Relaxed structures: InGa3Se2S2

In InGa3Se2S2, one Ga atom in 18 (next to 1 Ga and 3 Se) was replaced by Al or Ge. All runs used one cell of 48 atoms, in which the atoms and the lattice relaxed.

InGa3Se2S2 (P-3m1), relaxed in r2SCAN+D3(BJ):
{"group": "P-3m1", "cell": {"a": 3.725, "c": 32.155}, "sites": [["Ga", "2d", "1/3", "2/3", 0.0879], ["Ga", "2d", "1/3", "2/3", 0.1636], ["Ga", "2d", "1/3", "2/3", 0.6758], ["In", "2d", "1/3", "2/3", 0.5946], ["S", "2d", "1/3", "2/3", 0.2929], ["S", "2d", "1/3", "2/3", 0.8053], ["Se", "2d", "1/3", "2/3", 0.4498], ["Se", "2d", "1/3", "2/3", 0.9484]]}

InGa3Se2S2 (P-3m1), relaxed in rVV10:
{"group": "P-3m1", "cell": {"a": 3.808, "c": 32.107}, "sites": [["Ga", "2d", "1/3", "2/3", 0.3235], ["Ga", "2d", "1/3", "2/3", 0.8355], ["Ga", "2d", "1/3", "2/3", 0.9127], ["In", "2d", "1/3", "2/3", 0.4063], ["S", "2d", "1/3", "2/3", 0.1961], ["S", "2d", "1/3", "2/3", 0.7084], ["Se", "2d", "1/3", "2/3", 0.0501], ["Se", "2d", "1/3", "2/3", 0.5485]]}

InGa3Se2S2 (P-3m1), relaxed in r2SCAN+rVV10:
{"group": "P-3m1", "cell": {"a": 3.725, "c": 32.154}, "sites": [["Ga", "2d", "1/3", "2/3", 0.0879], ["Ga", "2d", "1/3", "2/3", 0.1636], ["Ga", "2d", "1/3", "2/3", 0.6757], ["In", "2d", "1/3", "2/3", 0.5945], ["S", "2d", "1/3", "2/3", 0.2929], ["S", "2d", "1/3", "2/3", 0.8052], ["Se", "2d", "1/3", "2/3", 0.45], ["Se", "2d", "1/3", "2/3", 0.9485]]}

InGa3Se2S2 (P-3m1), relaxed in HSE06+D3(BJ):
{"group": "P-3m1", "cell": {"a": 3.697, "c": 31.417}, "sites": [["Ga", "2d", "1/3", "2/3", 0.087], ["Ga", "2d", "1/3", "2/3", 0.1645], ["Ga", "2d", "1/3", "2/3", 0.6759], ["In", "2d", "1/3", "2/3", 0.5931], ["S", "2d", "1/3", "2/3", 0.2921], ["S", "2d", "1/3", "2/3", 0.8037], ["Se", "2d", "1/3", "2/3", 0.4523], ["Se", "2d", "1/3", "2/3", 0.9503]]}

Al substituting for Ga (next to 1 Ga and 3 Se) in InGa3Se2S2 (P-3m1), 1 in 18, relaxed in r2SCAN+D3(BJ):
{"group": "P31m", "cell": {"a": 6.452, "c": 32.177}, "sites": [["Al", "1a", 0, 0, 0.9154], ["Ga", "1a", 0, 0, 0.3244], ["Ga", "1a", 0, 0, 0.838], ["Ga", "2b", "1/3", "2/3", 0.3244], ["Ga", "2b", "1/3", "2/3", 0.835], ["Ga", "2b", "1/3", "2/3", 0.9108], ["Ga", "3c", 0, 0.3333, 0.6755], ["Ga", "3c", 0, 0.3333, 0.1639], ["Ga", "3c", 0, 0.3334, 0.0882], ["In", "1a", 0, 0, 0.4055], ["In", "2b", "1/3", "2/3", 0.4056], ["In", "3c", 0, 0.3333, 0.5943], ["S", "1a", 0, 0, 0.1949], ["S", "1a", 0, 0, 0.7067], ["S", "2b", "1/3", "2/3", 0.1949], ["S", "2b", "1/3", "2/3", 0.7067], ["S", "3c", 0, 0.3324, 0.8049], ["S", "3c", 0, 0.3333, 0.2931], ["Se", "1a", 0, 0, 0.052], ["Se", "1a", 0, 0, 0.55], ["Se", "2b", "1/3", "2/3", 0.0519], ["Se", "2b", "1/3", "2/3", 0.55], ["Se", "3c", 0, 0.3333, 0.4499], ["Se", "3c", 0, 0.3362, 0.9483]]}

Al substituting for Ga (next to 1 Ga and 3 Se) in InGa3Se2S2 (P-3m1), 1 in 18, relaxed in rVV10:
{"group": "P31m", "cell": {"a": 6.594, "c": 32.132}, "sites": [["Al", "1a", 0, 0, 0.9164], ["Ga", "1a", 0, 0, 0.3236], ["Ga", "1a", 0, 0, 0.8379], ["Ga", "2b", "1/3", "2/3", 0.3236], ["Ga", "2b", "1/3", "2/3", 0.8339], ["Ga", "2b", "1/3", "2/3", 0.9113], ["Ga", "3c", 0, 0.3332, 0.6763], ["Ga", "3c", 0, 0.3334, 0.1647], ["Ga", "3c", 0, 0.3336, 0.0875], ["In", "1a", 0, 0, 0.4064], ["In", "2b", "1/3", "2/3", 0.4064], ["In", "3c", 0, 0.3333, 0.5936], ["S", "1a", 0, 0, 0.1962], ["S", "1a", 0, 0, 0.7082], ["S", "2b", "1/3", "2/3", 0.1963], ["S", "2b", "1/3", "2/3", 0.7082], ["S", "3c", 0, 0.3321, 0.8036], ["S", "3c", 0, 0.3333, 0.2917], ["Se", "1a", 0, 0, 0.0504], ["Se", "1a", 0, 0, 0.5484], ["Se", "2b", "1/3", "2/3", 0.0503], ["Se", "2b", "1/3", "2/3", 0.5484], ["Se", "3c", 0, 0.3333, 0.4515], ["Se", "3c", 0, 0.3347, 0.9497]]}

Al substituting for Ga (next to 1 Ga and 3 Se) in InGa3Se2S2 (P-3m1), 1 in 18, relaxed in HSE06+D3(BJ):
{"group": "P31m", "cell": {"a": 6.401, "c": 31.442}, "sites": [["Al", "1a", 0, 0, 0.9161], ["Ga", "1a", 0, 0, 0.3242], ["Ga", "1a", 0, 0, 0.8371], ["Ga", "2b", "1/3", "2/3", 0.3242], ["Ga", "2b", "1/3", "2/3", 0.8344], ["Ga", "2b", "1/3", "2/3", 0.9119], ["Ga", "3c", 0, 0.3333, 0.6757], ["Ga", "3c", 0, 0.3333, 0.1646], ["Ga", "3c", 0, 0.3334, 0.0872], ["In", "1a", 0, 0, 0.4069], ["In", "2b", "1/3", "2/3", 0.4069], ["In", "3c", 0, 0.3334, 0.593], ["S", "1a", 0, 0, 0.1964], ["S", "1a", 0, 0, 0.7077], ["S", "2b", "1/3", "2/3", 0.1964], ["S", "2b", "1/3", "2/3", 0.7077], ["S", "3c", 0, 0.3322, 0.8034], ["S", "3c", 0, 0.3333, 0.2922], ["Se", "1a", 0, 0, 0.0499], ["Se", "1a", 0, 0, 0.5477], ["Se", "2b", "1/3", "2/3", 0.0499], ["Se", "2b", "1/3", "2/3", 0.5476], ["Se", "3c", 0, 0.3333, 0.4522], ["Se", "3c", 0, 0.3357, 0.9503]]}

Ge substituting for Ga (next to 1 Ga and 3 Se) in InGa3Se2S2 (P-3m1), 1 in 18, spin-polarized, relaxed in r2SCAN+D3(BJ):
{"group": "P31m", "cell": {"a": 6.471, "c": 32.107}, "sites": [["Ga", "1a", 0, 0, 0.324], ["Ga", "1a", 0, 0, 0.8349], ["Ga", "2b", "1/3", "2/3", 0.3241], ["Ga", "2b", "1/3", "2/3", 0.8356], ["Ga", "2b", "1/3", "2/3", 0.9114], ["Ga", "3c", 0, 0.3331, 0.1638], ["Ga", "3c", 0, 0.3332, 0.0879], ["Ga", "3c", 0, 0.3334, 0.6758], ["Ge", "1a", 0, 0, 0.9157], ["In", "1a", 0, 0, 0.4054], ["In", "2b", "1/3", "2/3", 0.4054], ["In", "3c", 0, 0.3333, 0.5944], ["S", "1a", 0, 0, 0.1947], ["S", "1a", 0, 0, 0.707], ["S", "2b", "1/3", "2/3", 0.1946], ["S", "2b", "1/3", "2/3", 0.707], ["S", "3c", 0, 0.3334, 0.2929], ["S", "3c", 0, 0.3377, 0.8046], ["Se", "1a", 0, 0, 0.0515], ["Se", "1a", 0, 0, 0.5501], ["Se", "2b", "1/3", "2/3", 0.0516], ["Se", "2b", "1/3", "2/3", 0.5502], ["Se", "3c", 0, 0.3333, 0.4497], ["Se", "3c", 0, 0.3486, 0.95]]}

Ge substituting for Ga (next to 1 Ga and 3 Se) in InGa3Se2S2 (P-3m1), 1 in 18, spin-polarized, relaxed in rVV10:
{"group": "P31m", "cell": {"a": 6.615, "c": 32.072}, "sites": [["Ga", "1a", 0, 0, 0.3234], ["Ga", "1a", 0, 0, 0.8325], ["Ga", "2b", "1/3", "2/3", 0.3235], ["Ga", "2b", "1/3", "2/3", 0.8346], ["Ga", "2b", "1/3", "2/3", 0.9122], ["Ga", "3c", 0, 0.3333, 0.1649], ["Ga", "3c", 0, 0.3333, 0.0874], ["Ga", "3c", 0, 0.3333, 0.6764], ["Ge", "1a", 0, 0, 0.9156], ["In", "1a", 0, 0, 0.4064], ["In", "2b", "1/3", "2/3", 0.4064], ["In", "3c", 0, 0.3331, 0.5934], ["S", "1a", 0, 0, 0.1962], ["S", "1a", 0, 0, 0.7083], ["S", "2b", "1/3", "2/3", 0.1962], ["S", "2b", "1/3", "2/3", 0.7083], ["S", "3c", 0, 0.3334, 0.2917], ["S", "3c", 0, 0.3418, 0.8028], ["Se", "1a", 0, 0, 0.0502], ["Se", "1a", 0, 0, 0.5484], ["Se", "2b", "1/3", "2/3", 0.0501], ["Se", "2b", "1/3", "2/3", 0.5484], ["Se", "3c", 0, 0.3333, 0.4515], ["Se", "3c", 0, 0.3455, 0.9519]]}

Ge substituting for Ga (next to 1 Ga and 3 Se) in InGa3Se2S2 (P-3m1), 1 in 18, spin-polarized, relaxed in r2SCAN+rVV10:
{"group": "P31m", "cell": {"a": 6.47, "c": 32.102}, "sites": [["Ga", "1a", 0, 0, 0.3241], ["Ga", "1a", 0, 0, 0.8349], ["Ga", "2b", "1/3", "2/3", 0.3241], ["Ga", "2b", "1/3", "2/3", 0.8356], ["Ga", "2b", "1/3", "2/3", 0.9115], ["Ga", "3c", 0, 0.3331, 0.1637], ["Ga", "3c", 0, 0.3332, 0.0878], ["Ga", "3c", 0, 0.3334, 0.6757], ["Ge", "1a", 0, 0, 0.9158], ["In", "1a", 0, 0, 0.4055], ["In", "2b", "1/3", "2/3", 0.4055], ["In", "3c", 0, 0.3333, 0.5943], ["S", "1a", 0, 0, 0.1948], ["S", "1a", 0, 0, 0.7071], ["S", "2b", "1/3", "2/3", 0.1947], ["S", "2b", "1/3", "2/3", 0.7071], ["S", "3c", 0, 0.3334, 0.2928], ["S", "3c", 0, 0.3376, 0.8045], ["Se", "1a", 0, 0, 0.0513], ["Se", "1a", 0, 0, 0.55], ["Se", "2b", "1/3", "2/3", 0.0514], ["Se", "2b", "1/3", "2/3", 0.55], ["Se", "3c", 0, 0.3333, 0.4499], ["Se", "3c", 0, 0.3484, 0.9501]]}
